Relaxed structures: HfRh2Zn

In HfRh2Zn, one Rh atom in 16 was replaced by Cu, Pt or Au. All runs used one cell of 32 atoms, in which the atoms and the lattice relaxed.

HfRh2Zn (Fm-3m), relaxed in r2SCAN:
{"group": "Fm-3m", "cell": {"a": 6.227}, "sites": [["Hf", "4a", 0, 0, 0], ["Rh", "8c", 0.25, 0.25, 0.25], ["Zn", "4b", 0, 0, 0.5]]}

HfRh2Zn (Fm-3m), relaxed in PBEsol:
{"group": "Fm-3m", "cell": {"a": 6.197}, "sites": [["Hf", "4a", 0, 0, 0], ["Rh", "8c", 0.25, 0.25, 0.25], ["Zn", "4b", 0, 0, 0.5]]}

HfRh2Zn (Fm-3m), relaxed in HSE06:
{"group": "Fm-3m", "cell": {"a": 6.231}, "sites": [["Hf", "4a", 0, 0, 0], ["Rh", "8c", 0.25, 0.25, 0.25], ["Zn", "4b", 0, 0, 0.5]]}

HfRh2Zn (Fm-3m), relaxed in HSEsol:
{"group": "Fm-3m", "cell": {"a": 6.177}, "sites": [["Hf", "4a", 0, 0, 0], ["Rh", "8c", 0.25, 0.25, 0.25], ["Zn", "4b", 0, 0, 0.5]]}

Cu substituting for Rh in HfRh2Zn (Fm-3m), 1 in 16, relaxed in r2SCAN:
{"group": "F-43m", "cell": {"a": 12.451}, "sites": [["Cu", "4a", 0, 0, 0], ["Hf", "16e", 0.1248, 0.1248, 0.6248], ["Hf", "16e", 0.1255, 0.1255, 0.1255], ["Rh", "4b", 0, 0, 0.5], ["Rh", "4c", 0.25, 0.25, 0.25], ["Rh", "4d", 0.25, 0.25, 0.75], ["Rh", "24f", 0, 0, 0.2495], ["Rh", "24g", 0.0003, 0.25, 0.75], ["Zn", "16e", 0.1232, 0.1232, 0.8768], ["Zn", "16e", 0.1244, 0.1244, 0.3756]]}

Cu substituting for Rh in HfRh2Zn (Fm-3m), 1 in 16, relaxed in PBEsol:
{"group": "F-43m", "cell": {"a": 12.391}, "sites": [["Cu", "4a", 0, 0, 0], ["Hf", "16e", 0.1248, 0.1248, 0.6248], ["Hf", "16e", 0.1254, 0.1254, 0.1254], ["Rh", "4b", 0, 0, 0.5], ["Rh", "4c", 0.25, 0.25, 0.25], ["Rh", "4d", 0.25, 0.25, 0.75], ["Rh", "24f", 0, 0, 0.2496], ["Rh", "24g", 0.0002, 0.25, 0.75], ["Zn", "16e", 0.1232, 0.1232, 0.8768], ["Zn", "16e", 0.1245, 0.1245, 0.3755]]}

Cu substituting for Rh in HfRh2Zn (Fm-3m), 1 in 16, relaxed in HSE06:
{"group": "F-43m", "cell": {"a": 12.466}, "sites": [["Cu", "4a", 0, 0, 0], ["Hf", "16e", 0.1247, 0.1247, 0.6247], ["Hf", "16e", 0.1258, 0.1258, 0.1258], ["Rh", "4b", 0, 0, 0.5], ["Rh", "4c", 0.25, 0.25, 0.25], ["Rh", "4d", 0.25, 0.25, 0.75], ["Rh", "24f", 0, 0, 0.2496], ["Rh", "24g", 0.0003, 0.25, 0.75], ["Zn", "16e", 0.1235, 0.1235, 0.8765], ["Zn", "16e", 0.1243, 0.1243, 0.3757]]}

Pt substituting for Rh in HfRh2Zn (Fm-3m), 1 in 16, relaxed in r2SCAN:
{"group": "F-43m", "cell": {"a": 12.473}, "sites": [["Hf", "16e", 0.1248, 0.1248, 0.6248], ["Hf", "16e", 0.1261, 0.1261, 0.1261], ["Pt", "4a", 0, 0, 0], ["Rh", "4b", 0, 0, 0.5], ["Rh", "4c", 0.25, 0.25, 0.25], ["Rh", "4d", 0.25, 0.25, 0.75], ["Rh", "24f", 0, 0, 0.2499], ["Rh", "24g", 0.0002, 0.25, 0.25], ["Zn", "16e", 0.1248, 0.1248, 0.3752], ["Zn", "16e", 0.1259, 0.1259, 0.8741]]}

Pt substituting for Rh in HfRh2Zn (Fm-3m), 1 in 16, relaxed in PBEsol:
{"group": "F-43m", "cell": {"a": 12.413}, "sites": [["Hf", "16e", 0.1248, 0.1248, 0.6248], ["Hf", "16e", 0.1262, 0.1262, 0.1262], ["Pt", "4a", 0, 0, 0], ["Rh", "4b", 0, 0, 0.5], ["Rh", "4c", 0.25, 0.25, 0.25], ["Rh", "4d", 0.25, 0.25, 0.75], ["Rh", "24f", 0, 0, 0.2498], ["Rh", "24g", 0.0001, 0.25, 0.25], ["Zn", "16e", 0.1248, 0.1248, 0.3752], ["Zn", "16e", 0.1259, 0.1259, 0.8741]]}

Pt substituting for Rh in HfRh2Zn (Fm-3m), 1 in 16, relaxed in HSE06:
{"group": "F-43m", "cell": {"a": 12.482}, "sites": [["Hf", "16e", 0.1248, 0.1248, 0.6248], ["Hf", "16e", 0.1263, 0.1263, 0.1263], ["Pt", "4a", 0, 0, 0], ["Rh", "4b", 0, 0, 0.5], ["Rh", "4c", 0.25, 0.25, 0.25], ["Rh", "4d", 0.25, 0.25, 0.75], ["Rh", "24f", 0, 0, 0.2498], ["Rh", "24g", 0.0001, 0.25, 0.25], ["Zn", "16e", 0.1248, 0.1248, 0.3752], ["Zn", "16e", 0.1259, 0.1259, 0.8741]]}

Au substituting for Rh in HfRh2Zn (Fm-3m), 1 in 16, relaxed in r2SCAN:
{"group": "F-43m", "cell": {"a": 12.496}, "sites": [["Au", "4a", 0, 0, 0], ["Hf", "16e", 0.1245, 0.1245, 0.6245], ["Hf", "16e", 0.1275, 0.1275, 0.1275], ["Rh", "4b", 0, 0, 0.5], ["Rh", "4c", 0.25, 0.25, 0.25], ["Rh", "4d", 0.25, 0.25, 0.75], ["Rh", "24f", 0, 0, 0.2499], ["Rh", "24g", 0.0001, 0.25, 0.25], ["Zn", "16e", 0.1243, 0.1243, 0.3757], ["Zn", "16e", 0.1267, 0.1267, 0.8733]]}

Au substituting for Rh in HfRh2Zn (Fm-3m), 1 in 16, relaxed in PBEsol:
{"group": "F-43m", "cell": {"a": 12.434}, "sites": [["Au", "4a", 0, 0, 0], ["Hf", "16e", 0.1245, 0.1245, 0.6245], ["Hf", "16e", 0.1274, 0.1274, 0.1274], ["Rh", "4b", 0, 0, 0.5], ["Rh", "4c", 0.25, 0.25, 0.25], ["Rh", "4d", 0.25, 0.25, 0.75], ["Rh", "24f", 0, 0, 0.2498], ["Rh", "24g", 0.0001, 0.25, 0.25], ["Zn", "16e", 0.1243, 0.1243, 0.3757], ["Zn", "16e", 0.1266, 0.1266, 0.8734]]}

Au substituting for Rh in HfRh2Zn (Fm-3m), 1 in 16, relaxed in HSE06:
{"group": "F-43m", "cell": {"a": 12.506}, "sites": [["Au", "4a", 0, 0, 0], ["Hf", "16e", 0.1245, 0.1245, 0.6245], ["Hf", "16e", 0.1277, 0.1277, 0.1277], ["Rh", "4b", 0, 0, 0.5], ["Rh", "4c", 0.25, 0.25, 0.25], ["Rh", "4d", 0.25, 0.25, 0.75], ["Rh", "24f", 0, 0, 0.2498], ["Rh", "24g", 0.0001, 0.25, 0.25], ["Zn", "16e", 0.1242, 0.1242, 0.3758], ["Zn", "16e", 0.1266, 0.1266, 0.8734]]}

Au substituting for Rh in HfRh2Zn (Fm-3m), 1 in 16, relaxed in HSEsol:
{"group": "F-43m", "cell": {"a": 12.396}, "sites": [["Au", "4a", 0, 0, 0], ["Hf", "16e", 0.1245, 0.1245, 0.6245], ["Hf", "16e", 0.1276, 0.1276, 0.1276], ["Rh", "4b", 0, 0, 0.5], ["Rh", "4c", 0.25, 0.25, 0.25], ["Rh", "4d", 0.25, 0.25, 0.75], ["Rh", "24f", 0, 0, 0.2497], ["Rh", "24g", 0.0001, 0.25, 0.25], ["Zn", "16e", 0.1242, 0.1242, 0.3758], ["Zn", "16e", 0.1266, 0.1266, 0.8734]]}
